Relaxed structures: MgZnO2

A uniaxial stress strained MgZnO2 along [0001]. Positive strain is tensile. Indices refer to the conventional cell of the ordered crystal (R-3m). On the cubic axes of the simpler crystal in which Mg and Zn aren't told apart, [0001] is of the type <111>. The atoms and the rest of the lattice relaxed, so that the only stress is the imposed one.

MgZnO2 (R-3m), relaxed in PBEsol (VASP):
{"group": "R-3m", "cell": {"a": 3.002, "c": 29.347}, "sites": [["Mg", "6c", 0, 0, 0.3747], ["O", "3a", 0, 0, 0], ["O", "3b", 0, 0, 0.5], ["O", "6c", 0, 0, 0.2517], ["Zn", "6c", 0, 0, 0.1244]]}

MgZnO2 (R-3m), relaxed in PBEsol+D3 (SIESTA):
{"group": "R-3m", "cell": {"a": 2.988, "c": 29.182}, "sites": [["Mg", "6c", 0, 0, 0.3749], ["O", "3a", 0, 0, 0], ["O", "3b", 0, 0, 0.5], ["O", "6c", 0, 0, 0.2511], ["Zn", "6c", 0, 0, 0.1247]]}

MgZnO2 (R-3m), -2% uniaxial strain along [0001], relaxed in PBEsol (VASP):
{"group": "R-3m", "cell": {"a": 3.018, "c": 28.76}, "sites": [["Mg", "6c", 0, 0, 0.3747], ["O", "3a", 0, 0, 0], ["O", "3b", 0, 0, 0.5], ["O", "6c", 0, 0, 0.2516], ["Zn", "6c", 0, 0, 0.1245]]}

MgZnO2 (R-3m), -2% uniaxial strain along [0001], relaxed in r2SCAN (our DFT code):
{"group": "R-3m", "cell": {"a": 3.012, "c": 28.741}, "sites": [["Mg", "6c", 0, 0, 0.3747], ["O", "3a", 0, 0, 0], ["O", "3b", 0, 0, 0.5], ["O", "6c", 0, 0, 0.2515], ["Zn", "6c", 0, 0, 0.1245]]}

MgZnO2 (R-3m), -2% uniaxial strain along [0001], relaxed in PBEsol+D3 (SIESTA):
{"group": "R-3m", "cell": {"a": 3.004, "c": 28.598}, "sites": [["Mg", "6c", 0, 0, 0.375], ["O", "3a", 0, 0, 0], ["O", "3b", 0, 0, 0.5], ["O", "6c", 0, 0, 0.2511], ["Zn", "6c", 0, 0, 0.1246]]}

MgZnO2 (R-3m), -1% uniaxial strain along [0001], relaxed in PBEsol (VASP):
{"group": "R-3m", "cell": {"a": 3.01, "c": 29.053}, "sites": [["Mg", "6c", 0, 0, 0.3747], ["O", "3a", 0, 0, 0], ["O", "3b", 0, 0, 0.5], ["O", "6c", 0, 0, 0.2517], ["Zn", "6c", 0, 0, 0.1244]]}

MgZnO2 (R-3m), -1% uniaxial strain along [0001], relaxed in r2SCAN (our DFT code):
{"group": "R-3m", "cell": {"a": 3.004, "c": 29.034}, "sites": [["Mg", "6c", 0, 0, 0.3747], ["O", "3a", 0, 0, 0], ["O", "3b", 0, 0, 0.5], ["O", "6c", 0, 0, 0.2516], ["Zn", "6c", 0, 0, 0.1245]]}

MgZnO2 (R-3m), -1% uniaxial strain along [0001], relaxed in PBEsol+D3 (SIESTA):
{"group": "R-3m", "cell": {"a": 2.995, "c": 28.89}, "sites": [["Mg", "6c", 0, 0, 0.375], ["O", "3a", 0, 0, 0], ["O", "3b", 0, 0, 0.5], ["O", "6c", 0, 0, 0.2511], ["Zn", "6c", 0, 0, 0.1247]]}

MgZnO2 (R-3m), +1% uniaxial strain along [0001], relaxed in PBEsol (VASP):
{"group": "R-3m", "cell": {"a": 2.995, "c": 29.64}, "sites": [["Mg", "6c", 0, 0, 0.3746], ["O", "3a", 0, 0, 0], ["O", "3b", 0, 0, 0.5], ["O", "6c", 0, 0, 0.2518], ["Zn", "6c", 0, 0, 0.1243]]}

MgZnO2 (R-3m), +1% uniaxial strain along [0001], relaxed in r2SCAN (our DFT code):
{"group": "R-3m", "cell": {"a": 2.991, "c": 29.621}, "sites": [["Mg", "6c", 0, 0, 0.3746], ["O", "3a", 0, 0, 0], ["O", "3b", 0, 0, 0.5], ["O", "6c", 0, 0, 0.2517], ["Zn", "6c", 0, 0, 0.1244]]}

MgZnO2 (R-3m), +1% uniaxial strain along [0001], relaxed in PBEsol+D3 (SIESTA):
{"group": "R-3m", "cell": {"a": 2.982, "c": 29.473}, "sites": [["Mg", "6c", 0, 0, 0.3749], ["O", "3a", 0, 0, 0], ["O", "3b", 0, 0, 0.5], ["O", "6c", 0, 0, 0.2512], ["Zn", "6c", 0, 0, 0.1246]]}

MgZnO2 (R-3m), +2% uniaxial strain along [0001], relaxed in PBEsol (VASP):
{"group": "R-3m", "cell": {"a": 2.989, "c": 29.934}, "sites": [["Mg", "6c", 0, 0, 0.3746], ["O", "3a", 0, 0, 0], ["O", "3b", 0, 0, 0.5], ["O", "6c", 0, 0, 0.2518], ["Zn", "6c", 0, 0, 0.1243]]}

MgZnO2 (R-3m), +2% uniaxial strain along [0001], relaxed in r2SCAN (our DFT code):
{"group": "R-3m", "cell": {"a": 2.985, "c": 29.914}, "sites": [["Mg", "6c", 0, 0, 0.3746], ["O", "3a", 0, 0, 0], ["O", "3b", 0, 0, 0.5], ["O", "6c", 0, 0, 0.2517], ["Zn", "6c", 0, 0, 0.1244]]}

MgZnO2 (R-3m), +2% uniaxial strain along [0001], relaxed in PBEsol+D3 (SIESTA):
{"group": "R-3m", "cell": {"a": 2.976, "c": 29.765}, "sites": [["Mg", "6c", 0, 0, 0.3749], ["O", "3a", 0, 0, 0], ["O", "3b", 0, 0, 0.5], ["O", "6c", 0, 0, 0.2512], ["Zn", "6c", 0, 0, 0.1246]]}

MgZnO2 (R-3m), +2% uniaxial strain along [0001], other dimensions held, relaxed in PBEsol (VASP):
{"group": "R-3m", "cell": {"a": 3.002, "c": 29.934}, "sites": [["Mg", "6c", 0, 0, 0.3746], ["O", "3a", 0, 0, 0], ["O", "3b", 0, 0, 0.5], ["O", "6c", 0, 0, 0.2518], ["Zn", "6c", 0, 0, 0.1244]]}

MgZnO2 (R-3m), +2% uniaxial strain along [0001], other dimensions held, relaxed in r2SCAN (our DFT code):
{"group": "R-3m", "cell": {"a": 2.997, "c": 29.914}, "sites": [["Mg", "6c", 0, 0, 0.3746], ["O", "3a", 0, 0, 0], ["O", "3b", 0, 0, 0.5], ["O", "6c", 0, 0, 0.2517], ["Zn", "6c", 0, 0, 0.1244]]}

MgZnO2 (R-3m), +2% uniaxial strain along [0001], other dimensions held, relaxed in PBEsol+D3 (SIESTA):
{"group": "R-3m", "cell": {"a": 2.988, "c": 29.765}, "sites": [["Mg", "6c", 0, 0, 0.3749], ["O", "3a", 0, 0, 0], ["O", "3b", 0, 0, 0.5], ["O", "6c", 0, 0, 0.2512], ["Zn", "6c", 0, 0, 0.1246]]}
